Relaxed structures: NdVO3

Hydrostatic pressure was applied to NdVO3. The atoms and the lattice relaxed at each pressure.

NdVO3 (Pm-3m), at 1.5 GPa, spin-polarized, relaxed in PBEsol (VASP):
{"group": "Pm-3m", "cell": {"a": 3.795}, "sites": [["Nd", "1a", 0, 0, 0], ["O", "3c", 0, 0.5, 0.5], ["V", "1b", 0.5, 0.5, 0.5]]}

NdVO3 (Pm-3m), at 3 GPa, spin-polarized, relaxed in PBEsol (VASP):
{"group": "Pm-3m", "cell": {"a": 3.786}, "sites": [["Nd", "1a", 0, 0, 0], ["O", "3c", 0, 0.5, 0.5], ["V", "1b", 0.5, 0.5, 0.5]]}

NdVO3 (Pm-3m), at 4.5 GPa, spin-polarized, relaxed in PBEsol (VASP):
{"group": "Pm-3m", "cell": {"a": 3.778}, "sites": [["Nd", "1a", 0, 0, 0], ["O", "3c", 0, 0.5, 0.5], ["V", "1b", 0.5, 0.5, 0.5]]}

NdVO3 (Pm-3m), at 6 GPa, spin-polarized, relaxed in PBEsol (VASP):
{"group": "Pm-3m", "cell": {"a": 3.77}, "sites": [["Nd", "1a", 0, 0, 0], ["O", "3c", 0, 0.5, 0.5], ["V", "1b", 0.5, 0.5, 0.5]]}
